Relaxed structures: CdZnO2

Biaxial strain was applied to CdZnO2 in the (0001) plane. Positive strain is tensile. Indices refer to the conventional cell of the ordered crystal (P3m1). The atoms and the rest of the lattice relaxed, so that the only stress is the imposed one.

CdZnO2 (P3m1), +0.75% biaxial strain in the (0001) plane, relaxed in PBE (GPAW):
{"group": "P3m1", "cell": {"a": 3.456, "c": 5.638}, "sites": [["Cd", "1b", "1/3", "2/3", 0.5094], ["O", "1b", "1/3", "2/3", 0.9044], ["O", "1c", "2/3", "1/3", 0.3538], ["Zn", "1c", "2/3", "1/3", 0.0044]]}

CdZnO2 (P3m1), +2.25% biaxial strain in the (0001) plane, relaxed in PBE (GPAW):
{"group": "P3m1", "cell": {"a": 3.507, "c": 5.555}, "sites": [["Cd", "1b", "1/3", "2/3", 0.5047], ["O", "1b", "1/3", "2/3", 0.9074], ["O", "1c", "2/3", "1/3", 0.3577], ["Zn", "1c", "2/3", "1/3", 0.0022]]}

CdZnO2 (P3m1), +2.25% biaxial strain in the (0001) plane, other dimensions held, relaxed in PBE (GPAW):
{"group": "P3m1", "cell": {"a": 3.507, "c": 5.678}, "sites": [["Cd", "1b", "1/3", "2/3", 0.5071], ["O", "1b", "1/3", "2/3", 0.9042], ["O", "1c", "2/3", "1/3", 0.3554], ["Zn", "1c", "2/3", "1/3", 0.0052]]}
